Crystal record: Ga4TeSe3 (P63mc)

The starting structure is that of GaSe (P6_3mc), with 1/4 of the Se replaced by Te in one ordered arrangement.

Structure relaxed by r2SCAN+D3(BJ) in the program VASP. Relaxed separately: rev-vdW-DF2 (VASP) and the machine-learned potential SevenNet-l3i5+D3(BJ).

Computing times, on virtual CPUs of a shared Intel Xeon server
Method | k-points | One run
r2SCAN+D3(BJ) (VASP) | 7×7×1 | not given
r2SCAN+D3(BJ) (GPAW) | 7×7×1 | 3.7 min on 8 CPUs
rev-vdW-DF2 (VASP) | 7×7×1 | not given
LAK (VASP) | 7×7×1 | not given
HSE06+D3(BJ) (VASP) | 4×4×1 | not given
SevenNet-l3i5+D3(BJ) | n/a | under 1 s on 1 CPU
One run is the wall time to compute the 16-atom cell from scratch, at fixed geometry with those k-points, plus any analysis of its bands, orbitals and charges, which differs between methods.

data_Ga4TeSe3
_symmetry_space_group_name_H-M 'P63mc'
_symmetry_Int_Tables_number 186
_cell_length_a 3.84
_cell_length_b 3.84
_cell_length_c 32.578
_cell_angle_alpha 90
_cell_angle_beta 90
_cell_angle_gamma 120
loop_
_atom_site_label
_atom_site_fract_x
_atom_site_fract_y
_atom_site_fract_z
Ga1 0.3333 0.6667 0.2092
Ga2 0 0 0.041
Ga3 0.3333 0.6667 0.2836
Ga4 0 0 0.4663
Se1 0 0 0.1749
Se2 0.3333 0.6667 0.4319
Se3 0.6667 0.3333 0.0752
Te1 0 0 0.3254

At 0 K, rev-vdW-DF2 finds a vibration that is very soft or unstable.

Formation energy (eV/atom): r2SCAN+D3(BJ) gives −0.589, rev-vdW-DF2 gives −0.485, SevenNet-l3i5+D3(BJ) gives −0.479